Relaxed structures: PtCuAl2

One point defect at a time was put into PtCuAl2: Pt-on-Al antisite; Pt-on-Cu antisite; Pt vacancy. The perfect cell has 32 atoms. Its lattice was held, and the atoms relaxed.

PtCuAl2 (Fm-3m), relaxed in PBEsol (our DFT code):
{"group": "Fm-3m", "cell": {"a": 6.017}, "sites": [["Al", "8c", 0.25, 0.25, 0.25], ["Cu", "4b", 0, 0, 0.5], ["Pt", "4a", 0, 0, 0]]}

PtCuAl2 (Fm-3m), relaxed in optB88-vdW (VASP):
{"group": "Fm-3m", "cell": {"a": 6.079}, "sites": [["Al", "8c", 0.25, 0.25, 0.25], ["Cu", "4b", 0, 0, 0.5], ["Pt", "4a", 0, 0, 0]]}

PtCuAl2 (Fm-3m), relaxed in TM (VASP):
{"group": "Fm-3m", "cell": {"a": 6.002}, "sites": [["Al", "8c", 0.25, 0.25, 0.25], ["Cu", "4b", 0, 0, 0.5], ["Pt", "4a", 0, 0, 0]]}

A neutral Pt-on-Al antisite in PtCuAl2 (Fm-3m), 32-atom cell, relaxed in r2SCAN (our DFT code):
{"group": "F-43m", "cell": {"a": 12.053}, "sites": [["Al", "4b", 0, 0, 0.5], ["Al", "4c", 0.25, 0.25, 0.25], ["Al", "4d", 0.25, 0.25, 0.75], ["Al", "24f", 0, 0, 0.2417], ["Al", "24g", 0.0004, 0.25, 0.25], ["Cu", "16e", 0.1231, 0.1231, 0.6231], ["Cu", "16e", 0.1279, 0.1279, 0.1279], ["Pt", "4a", 0, 0, 0], ["Pt", "16e", 0.1251, 0.1251, 0.3749], ["Pt", "16e", 0.133, 0.133, 0.867]]}

A neutral Pt-on-Al antisite in PtCuAl2 (Fm-3m), 32-atom cell, relaxed in PBEsol (our DFT code):
{"group": "F-43m", "cell": {"a": 12.035}, "sites": [["Al", "4a", 0, 0, 0], ["Al", "4c", 0.25, 0.25, 0.25], ["Al", "4d", 0.25, 0.25, 0.75], ["Al", "24f", 0, 0, 0.2587], ["Al", "24g", 0.0003, 0.25, 0.75], ["Cu", "16e", 0.1232, 0.1232, 0.1232], ["Cu", "16e", 0.1281, 0.1281, 0.6281], ["Pt", "4b", 0, 0, 0.5], ["Pt", "16e", 0.125, 0.125, 0.875], ["Pt", "16e", 0.1328, 0.1328, 0.3672]]}

A neutral Pt-on-Al antisite in PtCuAl2 (Fm-3m), 32-atom cell, relaxed in TM (VASP):
{"group": "F-43m", "cell": {"a": 12.005}, "sites": [["Al", "4a", 0, 0, 0], ["Al", "4c", 0.25, 0.25, 0.25], ["Al", "4d", 0.25, 0.25, 0.75], ["Al", "24f", 0, 0, 0.2578], ["Al", "24g", 0.0004, 0.25, 0.25], ["Cu", "16e", 0.1233, 0.1233, 0.8767], ["Cu", "16e", 0.1275, 0.1275, 0.3725], ["Pt", "4b", 0, 0, 0.5], ["Pt", "16e", 0.1251, 0.1251, 0.1251], ["Pt", "16e", 0.1325, 0.1325, 0.6325]]}

A neutral Pt-on-Cu antisite in PtCuAl2 (Fm-3m), 32-atom cell, relaxed in r2SCAN (our DFT code):
{"group": "Fm-3m", "cell": {"a": 12.053}, "sites": [["Al", "32f", 0.1254, 0.1254, 0.1254], ["Al", "32f", 0.1257, 0.1257, 0.3743], ["Cu", "4a", 0, 0, 0], ["Cu", "24d", 0, 0.25, 0.25], ["Pt", "4b", 0, 0, 0.5], ["Pt", "8c", 0.25, 0.25, 0.25], ["Pt", "24e", 0, 0, 0.2462]]}

A neutral Pt-on-Cu antisite in PtCuAl2 (Fm-3m), 32-atom cell, relaxed in PBEsol (our DFT code):
{"group": "Fm-3m", "cell": {"a": 12.035}, "sites": [["Al", "32f", 0.1254, 0.1254, 0.1254], ["Al", "32f", 0.1258, 0.1258, 0.3742], ["Cu", "4a", 0, 0, 0], ["Cu", "24d", 0, 0.25, 0.25], ["Pt", "4b", 0, 0, 0.5], ["Pt", "8c", 0.25, 0.25, 0.25], ["Pt", "24e", 0, 0, 0.2465]]}

A neutral Pt-on-Cu antisite in PtCuAl2 (Fm-3m), 32-atom cell, relaxed in TM (VASP):
{"group": "Fm-3m", "cell": {"a": 12.005}, "sites": [["Al", "32f", 0.1253, 0.1253, 0.3747], ["Al", "32f", 0.1259, 0.1259, 0.1259], ["Cu", "4b", 0, 0, 0.5], ["Cu", "24d", 0, 0.25, 0.25], ["Pt", "4a", 0, 0, 0], ["Pt", "8c", 0.25, 0.25, 0.25], ["Pt", "24e", 0, 0, 0.253]]}

A neutral Pt vacancy in PtCuAl2 (Fm-3m), 32-atom cell, relaxed in r2SCAN (our DFT code):
{"group": "Fm-3m", "cell": {"a": 12.053}, "sites": [["Al", "32f", 0.1214, 0.1214, 0.1214], ["Al", "32f", 0.1251, 0.1251, 0.3749], ["Cu", "8c", 0.25, 0.25, 0.25], ["Cu", "24e", 0, 0, 0.2464], ["Pt", "4b", 0, 0, 0.5], ["Pt", "24d", 0, 0.25, 0.25]]}

A neutral Pt vacancy in PtCuAl2 (Fm-3m), 32-atom cell, relaxed in PBEsol (our DFT code):
{"group": "Fm-3m", "cell": {"a": 12.035}, "sites": [["Al", "32f", 0.1211, 0.1211, 0.1211], ["Al", "32f", 0.1252, 0.1252, 0.3748], ["Cu", "8c", 0.25, 0.25, 0.25], ["Cu", "24e", 0, 0, 0.247], ["Pt", "4b", 0, 0, 0.5], ["Pt", "24d", 0, 0.25, 0.25]]}

A neutral Pt vacancy in PtCuAl2 (Fm-3m), 32-atom cell, relaxed in optB88-vdW (VASP):
{"group": "Fm-3m", "cell": {"a": 12.159}, "sites": [["Al", "32f", 0.1213, 0.1213, 0.1213], ["Al", "32f", 0.125, 0.125, 0.375], ["Cu", "8c", 0.25, 0.25, 0.25], ["Cu", "24e", 0, 0, 0.2437], ["Pt", "4b", 0, 0, 0.5], ["Pt", "24d", 0, 0.25, 0.25]]}

A neutral Pt vacancy in PtCuAl2 (Fm-3m), 32-atom cell, relaxed in TM (VASP):
{"group": "Fm-3m", "cell": {"a": 12.005}, "sites": [["Al", "32f", 0.1205, 0.1205, 0.1205], ["Al", "32f", 0.1254, 0.1254, 0.3746], ["Cu", "8c", 0.25, 0.25, 0.25], ["Cu", "24e", 0, 0, 0.2497], ["Pt", "4b", 0, 0, 0.5], ["Pt", "24d", 0, 0.25, 0.25]]}
